Computed properties of Ni2PdAu3Zn6 (I4mm)

Ni2PdAu3Zn6 was derived from NiAu2Zn3 (P4/mmm) by replacing 25% of the Au by Pd in an ordered pattern.

The DFT code relaxed the cell in r2SCAN, with the DFT code's soft PAW datasets, plane waves to 500 eV, Gaussian smearing of 0.1 eV. A copy was also relaxed with the machine-learned potential SevenNet-0.

Computing times, on virtual CPUs of a shared AMD EPYC server
Method | k-points | One run
r2SCAN | 7×7×7 | 2.1 min on 1 CPU
SevenNet-0 | n/a | under 1 s on 1 CPU
One run is the wall time to compute the 12-atom cell from scratch, at fixed geometry with those k-points, plus any analysis of its bands, orbitals and charges, which differs between methods.

r2SCAN: This metal's shear constants change too much with the k-mesh or smearing to give. The properties listed below are for a state with no moment on Ni. The density of states is a broadened average over interpolated bands, and can be 20% or more from the value at the Fermi level itself.

The crystal is tetragonal (I4mm). Its primitive cell in extended XYZ format, in Å:
12
Lattice="-2.9281 2.9281 0 -2.9281 -2.9281 0 2.9281 0 9.7938" pbc="T T T"
Ni 0 0 0.038
Ni -2.928 0 0.021
Zn -1.464 -1.464 4.832
Zn -1.464 1.464 4.832
Zn -1.464 -1.464 1.404
Zn -1.464 1.464 1.404
Zn -1.464 -1.464 8.454
Zn -1.464 1.464 8.454
Pd 0 0 3.112
Au -2.928 0 3.115
Au 0 0 6.577
Au -2.928 0 6.726

Formation energy (eV/atom): r2SCAN gives −0.276, SevenNet-0 gives −0.304
Volume per atom (Å³): r2SCAN gives 14.00, SevenNet-0 gives 14.54
Bulk modulus (GPa): SevenNet-0 gives 127
Density of states within 0.4 eV of E_F (states/eV per atom): r2SCAN gives 0.35

It has no band gap in r2SCAN.

At 0 K, SevenNet-0 finds no imaginary vibration in a supercell of 48 atoms.